Relaxed structures: VRu3

Films of VRu3 with (10-10) faces were cut to different thicknesses. Each has the bulk's composition, and bare surfaces. The in-plane lattice was held at the bulk's, and all atoms relaxed.

The (10-10) surface of VRu3 (P63/mmc), 4.7 Å film, relaxed in r2SCAN:
8
Lattice="5.4189 0 0 0 4.2233 0 0 0 16.0855" pbc="T T F"
Ru 1.377 1.056 6.595
Ru 4.042 1.056 6.595
Ru 0 3.168 7.259
V 2.709 3.168 7.418
V 0 1.056 8.668
Ru 2.709 1.056 8.827
Ru 1.333 3.168 9.49
Ru 4.086 3.168 9.49

The (10-10) surface of VRu3 (P63/mmc), 4.7 Å film, relaxed in PBEsol:
8
Lattice="5.3856 0 0 0 4.2156 0 0 0 16.0855" pbc="T T F"
Ru 1.356 1.054 6.609
Ru 4.029 1.054 6.609
Ru 0 3.162 7.269
V 2.693 3.162 7.385
V 0 1.054 8.7
Ru 2.693 1.054 8.816
Ru 1.337 3.162 9.476
Ru 4.049 3.162 9.476

The (10-10) surface of VRu3 (P63/mmc), 4.7 Å film, relaxed in r2SCAN+SOC:
8
Lattice="5.4182 0 0 0 4.2262 0 0 0 16.0855" pbc="T T F"
Ru 1.376 1.057 6.596
Ru 4.043 1.057 6.596
Ru 0 3.17 7.258
V 2.709 3.17 7.415
V 0 1.057 8.67
Ru 2.709 1.057 8.827
Ru 1.334 3.17 9.49
Ru 4.085 3.17 9.49

The (10-10) surface of VRu3 (P63/mmc), 9.3 Å film, relaxed in r2SCAN:
16
Lattice="5.4189 0 0 0 4.2233 0 0 0 20.7496" pbc="T T F"
Ru 1.344 1.056 6.581
Ru 4.075 1.056 6.581
Ru 0 3.168 7.249
V 2.709 3.168 7.405
V 0 1.056 8.778
Ru 2.709 1.056 8.795
Ru 1.334 3.168 9.553
Ru 4.085 3.168 9.553
Ru 1.334 1.056 11.196
Ru 4.085 1.056 11.196
V 0 3.168 11.971
Ru 2.709 3.168 11.955
V 2.709 1.056 13.345
Ru 0 1.056 13.501
Ru 1.344 3.168 14.169
Ru 4.075 3.168 14.169

The (10-10) surface of VRu3 (P63/mmc), 9.3 Å film, relaxed in PBEsol:
16
Lattice="5.3856 0 0 0 4.2156 0 0 0 20.7496" pbc="T T F"
Ru 1.334 1.054 6.61
Ru 4.052 1.054 6.61
Ru 0 3.162 7.267
V 2.693 3.162 7.398
V 0 1.054 8.794
Ru 2.693 1.054 8.807
Ru 1.328 3.162 9.561
Ru 4.058 3.162 9.561
Ru 1.328 1.054 11.188
Ru 4.058 1.054 11.188
Ru 2.693 3.162 11.943
V 0 3.162 11.956
V 2.693 1.054 13.352
Ru 0 1.054 13.483
Ru 1.334 3.162 14.14
Ru 4.052 3.162 14.14

The (10-10) surface of VRu3 (P63/mmc), 9.3 Å film, relaxed in r2SCAN+SOC:
16
Lattice="5.4182 0 0 0 4.2262 0 0 0 20.7496" pbc="T T F"
Ru 1.344 1.057 6.58
Ru 4.074 1.057 6.58
Ru 0 3.17 7.248
V 2.709 3.17 7.405
V 0 1.057 8.777
Ru 2.709 1.057 8.796
Ru 1.333 3.17 9.555
Ru 4.085 3.17 9.555
Ru 1.333 1.057 11.195
Ru 4.085 1.057 11.195
V 0 3.17 11.973
Ru 2.709 3.17 11.954
V 2.709 1.057 13.345
Ru 0 1.057 13.502
Ru 1.344 3.17 14.17
Ru 4.074 3.17 14.17

The (10-10) surface of VRu3 (P63/mmc), 14.0 Å film, relaxed in r2SCAN:
24
Lattice="5.4189 0 0 0 4.2233 0 0 0 25.4137" pbc="T T F"
Ru 1.346 1.056 6.566
Ru 4.073 1.056 6.566
Ru 0 3.168 7.239
V 2.709 3.168 7.381
V 0 1.056 8.765
Ru 2.709 1.056 8.777
Ru 1.325 3.168 9.549
Ru 4.094 3.168 9.549
Ru 1.335 1.056 11.175
Ru 4.084 1.056 11.175
Ru 2.709 3.168 11.93
V 0 3.168 11.976
V 2.709 1.056 13.438
Ru 0 1.056 13.484
Ru 1.374 3.168 14.239
Ru 4.045 3.168 14.239
Ru 1.385 1.056 15.865
Ru 4.034 1.056 15.865
Ru 0 3.168 16.637
V 2.709 3.168 16.649
V 0 1.056 18.033
Ru 2.709 1.056 18.175
Ru 1.363 3.168 18.848
Ru 4.056 3.168 18.848

The (10-10) surface of VRu3 (P63/mmc), 14.0 Å film, relaxed in PBEsol:
24
Lattice="5.3856 0 0 0 4.2156 0 0 0 25.4137" pbc="T T F"
Ru 1.337 1.054 6.612
Ru 4.048 1.054 6.612
Ru 0 3.162 7.271
V 2.693 3.162 7.389
V 0 1.054 8.796
Ru 2.693 1.054 8.806
Ru 1.32 3.162 9.573
Ru 4.066 3.162 9.573
Ru 1.331 1.054 11.183
Ru 4.055 1.054 11.183
Ru 2.693 3.162 11.935
V 0 3.162 11.964
V 2.693 1.054 13.45
Ru 0 1.054 13.478
Ru 1.362 3.162 14.231
Ru 4.023 3.162 14.231
Ru 1.373 1.054 15.841
Ru 4.012 1.054 15.841
Ru 0 3.162 16.608
V 2.693 3.162 16.618
V 0 1.054 18.025
Ru 2.693 1.054 18.142
Ru 1.356 3.162 18.802
Ru 4.03 3.162 18.802

The (10-10) surface of VRu3 (P63/mmc), 14.0 Å film, relaxed in r2SCAN+SOC:
24
Lattice="5.4182 0 0 0 4.2262 0 0 0 25.4137" pbc="T T F"
Ru 1.346 1.057 6.566
Ru 4.072 1.057 6.566
Ru 0 3.17 7.24
V 2.709 3.17 7.381
V 0 1.057 8.766
Ru 2.709 1.057 8.778
Ru 1.325 3.17 9.55
Ru 4.093 3.17 9.55
Ru 1.336 1.057 11.174
Ru 4.083 1.057 11.174
Ru 2.709 3.17 11.93
V 0 3.17 11.974
V 2.709 1.057 13.44
Ru 0 1.057 13.483
Ru 1.374 3.17 14.24
Ru 4.045 3.17 14.24
Ru 1.384 1.057 15.863
Ru 4.034 1.057 15.863
Ru 0 3.17 16.636
V 2.709 3.17 16.648
V 0 1.057 18.032
Ru 2.709 1.057 18.174
Ru 1.363 3.17 18.848
Ru 4.055 3.17 18.848
